Relaxed structures: IrPt2Cu3

Superlattices of IrPt2Cu3 and IrNi2Cu3 were built with (0001) interfaces. Each has n planes of Pt and then n of Ni, and n was varied. Each stands free: its atoms and lattice relaxed, so the two kinds of layer share one in-plane lattice. The two pure crystals are given unstrained, in the same structure.

IrNiPtCu3 (P3m1), 2 + 2 superlattice, spin-polarized, relaxed in PBE (GPAW):
{"group": "P3m1", "cell": {"a": 2.669, "c": 25.649}, "sites": [["Cu", "1b", "1/3", "2/3", 0.0488], ["Cu", "1b", "1/3", "2/3", 0.3736], ["Cu", "1b", "1/3", "2/3", 0.5299], ["Cu", "1b", "1/3", "2/3", 0.8742], ["Cu", "1c", "2/3", "1/3", 0.2934], ["Cu", "1c", "2/3", "1/3", 0.795], ["Ir", "1c", "2/3", "1/3", 0.1344], ["Ir", "1c", "2/3", "1/3", 0.6149], ["Ni", "1b", "1/3", "2/3", 0.2145], ["Ni", "1c", "2/3", "1/3", 0.4517], ["Pt", "1b", "1/3", "2/3", 0.7081], ["Pt", "1c", "2/3", "1/3", 0.9615]]}

IrNi2Cu3 (P3m1), spin-polarized, relaxed in PBE (GPAW):
{"group": "P3m1", "cell": {"a": 2.606, "c": 12.576}, "sites": [["Cu", "1b", "1/3", "2/3", 0.5848], ["Cu", "1c", "2/3", "1/3", 0.0751], ["Cu", "1c", "2/3", "1/3", 0.7514], ["Ir", "1b", "1/3", "2/3", 0.2543], ["Ni", "1b", "1/3", "2/3", 0.9132], ["Ni", "1c", "2/3", "1/3", 0.4213]]}
